Computed properties of La2PdAl (P4/mmm)

La2PdAl was built from Pt3Al (Pm-3m) by replacing 33.3% of the Pt by Pd in an ordered pattern, then replacing Pt by La.

Method
The geometry is from PBEsol (VASP, 450 eV cutoff) under symmetry constraints. Single-point runs followed with the hybrid HSE06 (VASP). Values from r2SCAN (VASP) and OFR2 (VASP) follow a separate relaxation.

Computing times, on virtual CPUs of a shared Intel Xeon server
Method | k-points | One run
PBEsol (VASP) | 9×9×9 | not given
r2SCAN (VASP) | 9×9×9 | not given
OFR2 (VASP) | 9×9×9 | not given
HSE06 (VASP) | 8×8×8 | not given
RPA@PBEsol (VASP) | n/a | not given
PBEsol+DMFT (w2dynamics) | 12×10×10 | 4.7 min on 8 CPUs
One run is the wall time to compute the 4-atom cell from scratch, at fixed geometry with those k-points, plus any analysis of its bands, orbitals and charges, which differs between methods. HSE06 (VASP) takes its exact exchange from every second k-point along each axis. The RPA's time for a cell covers about twenty starts of its program, on the primitive cell and several k-meshes, which count as one run. DMFT's k-points and times are for primitive cells, which can have fewer atoms, and one run covers its bands and all the iterations of its loop.

A machine-learned potential finds that this structure, once disturbed, distorts and gains at least 88 meV per atom. The Fermi velocity is from interpolated bands, which at times puts it 10 to 20% too low. HSE06 tends to make a metal's bands too wide and its moments too large, so a GGA is often nearer to measurement. OFR2 is an orbital-free form of r2SCAN, made for metals, which takes the density's Laplacian in place of the kinetic energy density. The density of states is a broadened average over interpolated bands, and can be 20% or more from the value at the Fermi level itself.

Structure
The crystal is tetragonal (P4/mmm). Its primitive cell in JSON:
{"lattice_angstrom": [[0.0, 0.0, 4.8779], [4.8779, 0.0, 0.0], [0.0, 4.1264, 0.0]], "species": ["Al", "La", "La", "Pd"], "fractional": [[0.0, 0.0, 0.0], [0.5, 0.0, 0.5], [0.0, 0.5, 0.5], [0.5, 0.5, 0.0]]}

Properties
Property | Method and value
Formation energy (eV/atom) | PBEsol gives −0.450, r2SCAN gives −0.515, OFR2 gives −0.487
Volume per atom (Å³) | PBEsol gives 24.55, r2SCAN gives 26.22, OFR2 gives 25.19
Bulk modulus (GPa) | r2SCAN gives 50
Density of states at E_F (states/eV per atom) | PBEsol gives 0.87, HSE06 gives 0.61, r2SCAN gives 0.75, OFR2 gives 0.83
Highest phonon at Γ (cm⁻¹) | PBEsol gives 259, r2SCAN gives 235
Mean Fermi velocity (10⁵ m/s) | PBEsol gives 4.2, HSE06 gives 5.7, r2SCAN gives 4.3, OFR2 gives 4.1

It has no band gap in PBEsol. It has none in HSE06 either. The machine-learned potential SevenNet-0 has no result, as it relaxes the crystal to another structure. Dynamical mean-field theory (PBEsol+DMFT in w2dynamics; U = 5.1 eV and J = 0.7 eV on Pd d; no 4f states) describes the paramagnet at 600 K. Such results depend on U and J. The paramagnet is a Fermi liquid. It has a mass enhancement of 1.0 and no large unscreened d moment.

Stability
At 0 K, PBEsol finds it unstable, with imaginary vibration at the zone centre (down to 52i cm⁻¹). The RPA's numerical error is about 5 meV per atom in a crystal with a clear gap and 15 in one without (40 in a magnetic metal), or at times three times that, so it doesn't resolve smaller differences. In RPA@PBEsol (VASP), at the PBEsol geometry and so with some strain energy, this crystal's formation energy from the elements is −0.446 eV/atom.